Relaxed structures: Sn5Ge7

In Sn5Ge7, one Ge atom in 14 (site 4 of 4) was replaced by B, P or Sb. All runs used one cell of 24 atoms, in which the atoms and the lattice relaxed.

Sn5Ge7 (P-4m2), relaxed in r2SCAN:
{"group": "P-4m2", "cell": {"a": 4.277, "c": 18.242}, "sites": [["Ge", "1b", 0.5, 0.5, 0], ["Ge", "2e", 0, 0, 0.1483], ["Ge", "2f", 0.5, 0.5, 0.3185], ["Ge", "2g", 0, 0.5, 0.0742], ["Sn", "1d", 0, 0, 0.5], ["Sn", "2g", 0, 0.5, 0.4032], ["Sn", "2g", 0, 0.5, 0.7665]]}

Sn5Ge7 (P-4m2), relaxed in PBEsol:
{"group": "P-4m2", "cell": {"a": 4.269, "c": 18.215}, "sites": [["Ge", "1b", 0.5, 0.5, 0], ["Ge", "2e", 0, 0, 0.1477], ["Ge", "2f", 0.5, 0.5, 0.3181], ["Ge", "2g", 0, 0.5, 0.0739], ["Sn", "1d", 0, 0, 0.5], ["Sn", "2g", 0, 0.5, 0.4029], ["Sn", "2g", 0, 0.5, 0.767]]}

B substituting for Ge (site 4 of 4) in Sn5Ge7 (P-4m2), 1 in 14, relaxed in r2SCAN:
24
Lattice="-4.1874 4.2033 0 -4.1874 -4.2033 0 4.1874 0 18.1882" pbc="T T T"
Ge -2.094 2.102 0.046
Ge -2.094 -2.102 0.111
Ge -6.281 -0.035 1.455
Ge -2.094 0.035 1.455
Ge -4.187 0 2.821
Ge 0 0 2.821
Sn -3.993 -2.102 4.41
Sn -4.382 2.102 4.41
B -2.094 -2.102 5.743
Ge -2.094 2.102 5.777
Sn -2.094 -0.223 7.08
Sn -6.281 0.223 7.08
Sn -4.187 0 8.951
Sn 0 0 8.951
Sn 0.045 -2.102 10.777
Sn -0.045 2.102 10.777
Ge -2.094 -2.102 12.31
Ge -2.094 2.102 12.402
Sn -2.094 -0.028 13.935
Sn 2.094 0.028 13.935
Ge -4.187 0 15.521
Ge 0 0 15.521
Ge 0.017 -2.102 16.891
Ge -0.017 2.102 16.891

B substituting for Ge (site 4 of 4) in Sn5Ge7 (P-4m2), 1 in 14, relaxed in PBEsol:
24
Lattice="-4.1763 4.1903 0 -4.1763 -4.1903 0 4.1763 0 18.159" pbc="T T T"
Ge -2.088 2.095 0.043
Ge -2.088 -2.095 0.123
Ge -6.265 -0.039 1.458
Ge -2.088 0.039 1.458
Ge -4.176 0 2.822
Ge 0 0 2.822
Sn -3.975 -2.095 4.41
Sn -4.377 2.095 4.41
B -2.088 -2.095 5.731
Ge -2.088 2.095 5.767
Sn -2.088 -0.231 7.06
Sn -6.265 0.231 7.06
Sn -4.176 0 8.926
Sn 0 0 8.926
Sn 0.056 -2.095 10.754
Sn -0.056 2.095 10.754
Ge -2.088 -2.095 12.273
Ge -2.088 2.095 12.393
Sn -2.088 -0.039 13.913
Sn 2.088 0.039 13.913
Ge -4.176 0 15.499
Ge 0 0 15.499
Ge 0.022 -2.095 16.868
Ge -0.022 2.095 16.868

P substituting for Ge (site 4 of 4) in Sn5Ge7 (P-4m2), 1 in 14, relaxed in r2SCAN:
24
Lattice="-4.2947 4.2877 0 -4.2947 -4.2877 0 4.2947 0 18.1384" pbc="T T T"
Ge -2.147 -2.144 0.026
Ge -6.442 -0.02 1.347
Ge -2.147 0.02 1.347
Ge -4.295 0 2.678
Ge 0 0 2.678
Sn -4.283 -2.144 4.223
Sn -4.306 2.144 4.223
P -2.147 -2.144 5.759
Ge -2.147 2.144 5.765
Sn -6.442 0.023 7.294
Sn -2.147 -0.023 7.294
Sn -4.295 0 9.056
Sn 0 0 9.056
Sn 0.026 -2.144 10.826
Sn -0.026 2.144 10.826
Ge -2.147 -2.144 12.344
Ge -2.147 2.144 12.392
Sn -2.147 -0.014 13.92
Sn 2.147 0.014 13.92
Ge -4.295 0 15.469
Ge 0 0 15.469
Ge 0.007 -2.144 16.81
Ge -0.007 2.144 16.81
Ge -2.147 -2.144 18.13

P substituting for Ge (site 4 of 4) in Sn5Ge7 (P-4m2), 1 in 14, relaxed in PBEsol:
24
Lattice="-4.2867 4.2805 0 -4.2867 -4.2805 0 4.2867 0 18.0581" pbc="T T T"
Ge -2.143 -2.14 0.034
Ge -6.43 -0.025 1.338
Ge -2.143 0.025 1.338
Ge -4.287 0 2.662
Ge 0 0 2.662
Sn -4.271 -2.14 4.203
Sn -4.303 2.14 4.203
P -2.143 -2.14 5.73
Ge -2.143 2.14 5.737
Sn -6.43 0.03 7.257
Sn -2.143 -0.03 7.257
Sn -4.287 0 9.014
Sn 0 0 9.014
Sn 0.035 -2.14 10.777
Sn -0.035 2.14 10.777
Ge -2.143 -2.14 12.28
Ge -2.143 2.14 12.35
Sn -2.143 -0.022 13.863
Sn 2.143 0.022 13.863
Ge -4.287 0 15.407
Ge 0 0 15.407
Ge 0.011 -2.14 16.74
Ge -0.011 2.14 16.74
Ge -2.143 -2.14 18.044

Sb substituting for Ge (site 4 of 4) in Sn5Ge7 (P-4m2), 1 in 14, relaxed in r2SCAN:
24
Lattice="-4.3327 4.3274 0 -4.3327 -4.3274 0 4.3327 0 18.3019" pbc="T T T"
Ge -6.499 0.01 1.277
Ge -2.166 -0.01 1.277
Ge -4.333 0 2.595
Ge 0 0 2.595
Sn -4.44 -2.164 4.125
Sn -4.225 2.164 4.125
Sb -2.166 -2.164 5.837
Ge -2.166 2.164 5.795
Sn -6.499 -0.139 7.497
Sn -2.166 0.139 7.497
Sn -4.333 0 9.242
Sn 0 0 9.242
Sn -0.024 -2.164 11
Sn 0.024 2.164 11
Ge -2.166 2.164 12.507
Ge -2.166 -2.164 12.556
Sn -2.166 0.014 14.073
Sn 2.166 -0.014 14.073
Ge -4.333 0 15.609
Ge 0 0 15.609
Ge -0.006 -2.164 16.937
Ge 0.006 2.164 16.937
Ge -2.166 2.164 18.247
Ge -2.166 -2.164 18.269

Sb substituting for Ge (site 4 of 4) in Sn5Ge7 (P-4m2), 1 in 14, relaxed in PBEsol:
24
Lattice="-4.3225 4.3185 0 -4.3225 -4.3185 0 4.3225 0 18.2289" pbc="T T T"
Ge -6.484 0.009 1.267
Ge -2.161 -0.009 1.267
Ge -4.322 0 2.577
Ge 0 0 2.577
Sn -4.426 -2.159 4.104
Sn -4.219 2.159 4.104
Sb -2.161 -2.159 5.815
Ge -2.161 2.159 5.765
Sn -6.484 -0.142 7.466
Sn -2.161 0.142 7.466
Sn -4.322 0 9.206
Sn 0 0 9.206
Sn -0.026 -2.159 10.958
Sn 0.026 2.159 10.958
Ge -2.161 -2.159 12.515
Ge -2.161 2.159 12.457
Sn -2.161 0.017 14.022
Sn 2.161 -0.017 14.022
Ge -4.322 0 15.554
Ge 0 0 15.554
Ge -0.007 -2.159 16.873
Ge 0.007 2.159 16.873
Ge -2.161 -2.159 18.196
Ge -2.161 2.159 18.174
